Cubic Ni6NAsBi2 from first principles

This crystal was derived from Mg6NAsBi2 (Fm-3m) by replacing Mg by Ni.

How was it computed?
The geometry is from r2SCAN (VASP, 520 eV cutoff) under symmetry constraints. Values from PBEsol (VASP) and the machine-learned potential MACE-MPA-0 follow a separate relaxation.

Computing times, on virtual CPUs of a shared Intel Xeon server
Method | k-points | One run
r2SCAN (VASP) | 6×6×6 | not given
PBEsol (VASP) | 6×6×6 | not given
HSE06 (VASP) | 3×3×3 | not given
MACE-MPA-0 | n/a | under 1 s on 1 CPU
PBEsol+DMFT (w2dynamics) | 10×10×10 | 10 min on 8 CPUs
One run is the wall time to compute the 10-atom cell from scratch, at fixed geometry with those k-points, plus any analysis of its bands, orbitals and charges, which differs between methods. DMFT's k-points and times are for primitive cells, which can have fewer atoms, and one run covers its bands and all the iterations of its loop.

A machine-learned potential finds that this structure, once disturbed, distorts and gains at least 68 meV per atom. The properties listed below are for a state with no moment on Ni. The density of states is a broadened average over interpolated bands, and can be 20% or more from the value at the Fermi level itself.

Where are the atoms?
{"space_group": "Fm-3m (No. 225)", "abc_angstrom": [8.361, 8.361, 8.361], "angles": [90, 90, 90], "sites": [["N", "4b", 0, 0, 0.5], ["Ni", "24e", 0, 0, 0.2772], ["As", "4a", 0, 0, 0], ["Bi", "8c", 0.25, 0.25, 0.25]]}

What does the calculation predict?
Method | Formation energy (eV/atom) | Volume per atom (Å³) | Density of states at E_F (states/eV per atom)
r2SCAN | 0.075 | 14.61 | 0.42
PBEsol | 0.011 | 14.33 | 0.46
MACE-MPA-0 | 0.013 | 14.96 | n/a

It has no band gap in r2SCAN, and the states at the Fermi level are mainly Ni d. Dynamical mean-field theory (PBEsol+DMFT in w2dynamics; U = 8.9 eV and J = 0.93 eV on Ni d; a static U of 2 eV on As p and 6 eV on N p) describes the paramagnet at 600 K. Such results depend on U and J, and some true Mott insulators stay metals. The paramagnet is a Fermi liquid. It has a mass enhancement of 1.4 and no large unscreened d moment.

What is known of its stability?
At 0 K, MACE-MPA-0 finds it unstable against strain. In r2SCAN it is unstable against its elements.